Relaxed structures: ZrTiO4

In ZrTiO4, every Ti atom was replaced by Si, Ge or Hf. Each began in the structure of ZrTiO4, and the atoms and the lattice relaxed within its symmetry.

ZrHfO4 (P-4m2), held on the lattice of ZrTiO4, relaxed in PBEsol (VASP):
{"group": "P-4m2", "cell": {"a": 3.483, "c": 5.146}, "sites": [["Hf", "1c", 0.5, 0.5, 0.5], ["O", "2g", 0, 0.5, 0.2927], ["O", "2g", 0, 0.5, 0.7883], ["Zr", "1a", 0, 0, 0]]}
